Computed properties of BaNi2GeSi (I4mm)

BaNi2GeSi was built from BaNi2GeSn (I4mm; itself made from CeNi2Ge2 by substitution) by replacing Sn by Si.

Method
Structure relaxed by PBE in the program VASP. Relaxed separately: the machine-learned potential PET-OMat-S.

Computing times, on virtual CPUs of a shared server
Method | k-points | One run
PBE (VASP) | 8×8×8 | 75 s on 1 CPU
r2SCAN (VASP) | 8×8×8 | 3.9 min on 2 CPUs
PET-OMat-S | n/a | under 1 s on 1 CPU
One run is the wall time to compute the 5-atom cell from scratch, at fixed geometry with those k-points, plus any analysis of its bands, orbitals and charges, which differs between methods.

A machine-learned potential finds that this structure, once disturbed, distorts and gains at least 38 meV per atom. The density of states is a broadened average over interpolated bands, and can be 20% or more from the value at the Fermi level itself. The properties listed below are for a state with no moment on Ni.

Structure
data_BaNi2GeSi
_symmetry_space_group_name_H-M 'I4mm'
_symmetry_Int_Tables_number 107
_cell_length_a 4.189
_cell_length_b 4.189
_cell_length_c 11.559
_cell_angle_alpha 90
_cell_angle_beta 90
_cell_angle_gamma 90
loop_
_atom_site_label
_atom_site_fract_x
_atom_site_fract_y
_atom_site_fract_z
Ni1 0 0.5 0.2542
Ge1 0 0 0.6593
Si1 0 0 0.333
Ba1 0 0 0.9992

Properties
Formation energy (eV/atom): PBE gives −0.475, PET-OMat-S gives −0.470
Volume per atom (Å³): PBE gives 20.28, PET-OMat-S gives 20.00
Density of states at E_F (states/eV per atom): PBE gives 0.58

It has no band gap in PBE.

Stability
At 0 K, PET-OMat-S finds it unstable against strain.